Hexagonal BaCa3O4 from first principles

BaCa3O4 was built from BaO (P63/mmc) by replacing 75% of the Ba by Ca in an ordered pattern.

The geometry is from r2SCAN (VASP, 520 eV cutoff) under symmetry constraints. Single-point runs followed with the hybrid HSE06 (VASP). Values from PBEsol (VASP) follow a separate relaxation.

Computing times, on virtual CPUs of a shared Intel Xeon server
Method | k-points | One run
r2SCAN (VASP) | 4×4×4 | 4.3 min on 2 CPUs
PBEsol (VASP) | 4×4×4 | 6 min on 1 CPU
HSE06 (VASP) | 2×2×2 | 10 min on 2 CPUs
CAM-B3LYP (VASP) | 2×2×2 | 9.4 min on 2 CPUs
One run is the wall time to compute the 16-atom cell from scratch, at fixed geometry with those k-points, plus any analysis of its bands, orbitals and charges, which differs between methods.

A machine-learned potential finds that this structure, once disturbed, distorts and gains at least 80 meV per atom.

The crystal is hexagonal (P63/mmc). Its primitive cell in fractional coordinates:
a, b, c = 6.082, 6.939, 6.939 Å; α, β, γ = 60°, 90°, 90°
O 0 0 0
O 0 0 0.5
O 0 0.5 0
O 0 0.5 0.5
O 0.5 0 0
O 0.5 0 0.5
O 0.5 0.5 0
O 0.5 0.5 0.5
Ca 0.25 0.8339 0.3322
Ca 0.25 0.8339 0.8339
Ca 0.25 0.3322 0.8339
Ca 0.75 0.1661 0.1661
Ca 0.75 0.1661 0.6678
Ca 0.75 0.6678 0.1661
Ba 0.25 0.3333 0.3333
Ba 0.75 0.6667 0.6667

Property | r2SCAN | HSE06 | PBEsol
Band gap (eV) | 2.36 | 3.43 | 1.79
Formation energy (eV/atom) | −2.875 | n/a | −2.726
Volume per atom (Å³) | 15.85 | n/a | 15.48
Bulk modulus (GPa) | n/a | n/a | 95

In r2SCAN the gap is direct in this ordered cell; the valence edge is mainly O p. CAM-B3LYP typically makes a semiconductor's gap 2.5 eV too wide. The hybrid CAM-B3LYP in the program VASP disagrees on the band gap, giving 6.57 eV.

At 0 K, PBEsol finds it unstable, with imaginary vibration at the zone centre (down to 91i cm⁻¹).